Relaxed structures: AuLiGa

Films of AuLiGa with (110) faces were cut to different thicknesses. Each has the bulk's composition, and bare surfaces. The in-plane lattice was held at the bulk's, and all atoms relaxed.

The (110) surface of AuLiGa (F-43m), 6.4 Å film, relaxed in PBEsol:
9
Lattice="6.0094 0 0 0 4.2493 0 0 0 17.2493" pbc="T T F"
Li 1.437 0 6.399
Au 3.087 2.125 6.584
Ga 4.29 0 6.878
Au 0.139 0 8.625
Ga 1.55 2.125 8.625
Li 4.72 2.125 8.625
Ga 4.29 0 10.371
Au 3.087 2.125 10.665
Li 1.437 0 10.851

The (110) surface of AuLiGa (F-43m), 10.6 Å film, relaxed in PBEsol:
15
Lattice="6.0094 0 0 0 4.2493 0 0 0 21.4986" pbc="T T F"
Li 1.32 0 6.212
Au 2.912 2.125 6.674
Ga 4.205 0 6.84
Au 0.117 0 8.523
Li 4.677 2.125 8.684
Ga 1.534 2.125 8.796
Li 1.635 0 10.749
Ga 4.7 0 10.749
Au 3.196 2.125 10.749
Ga 1.534 2.125 12.703
Li 4.677 2.125 12.815
Au 0.117 0 12.975
Ga 4.205 0 14.659
Au 2.912 2.125 14.824
Li 1.32 0 15.287

The (110) surface of AuLiGa (F-43m), 14.9 Å film, relaxed in PBEsol:
21
Lattice="6.0094 0 0 0 4.2493 0 0 0 25.748" pbc="T T F"
Li 1.178 0 6.223
Au 2.754 2.125 6.709
Ga 3.973 0 7.116
Au 0.07 0 8.56
Li 4.644 2.125 8.675
Ga 1.45 2.125 8.89
Li 1.692 0 10.68
Ga 4.705 0 10.805
Au 3.21 2.125 10.769
Au 0.26 0 12.874
Ga 1.72 2.125 12.874
Li 4.751 2.125 12.874
Ga 4.705 0 14.943
Au 3.21 2.125 14.979
Li 1.692 0 15.068
Ga 1.45 2.125 16.858
Li 4.644 2.125 17.073
Au 0.07 0 17.188
Ga 3.973 0 18.632
Au 2.754 2.125 19.039
Li 1.178 0 19.525

The (110) surface of AuLiGa (F-43m), 19.1 Å film, relaxed in PBEsol:
27
Lattice="6.0094 0 0 0 4.2493 0 0 0 29.9973" pbc="T T F"
Li 1.103 0 6.229
Au 2.703 2.125 6.671
Ga 3.936 0 7.009
Au 5.969 0 8.555
Li 4.537 2.125 8.657
Ga 1.371 2.125 8.835
Li 1.599 0 10.641
Ga 4.626 0 10.818
Au 3.11 2.125 10.756
Li 4.726 2.125 12.819
Au 0.234 0 12.859
Ga 1.709 2.125 12.933
Li 1.781 0 14.999
Ga 4.798 0 14.999
Au 3.298 2.125 14.999
Au 0.234 0 17.138
Ga 1.709 2.125 17.064
Li 4.726 2.125 17.178
Ga 4.626 0 19.18
Au 3.11 2.125 19.241
Li 1.599 0 19.356
Ga 1.371 2.125 21.163
Li 4.537 2.125 21.34
Au 5.969 0 21.443
Ga 3.936 0 22.988
Au 2.703 2.125 23.326
Li 1.103 0 23.768
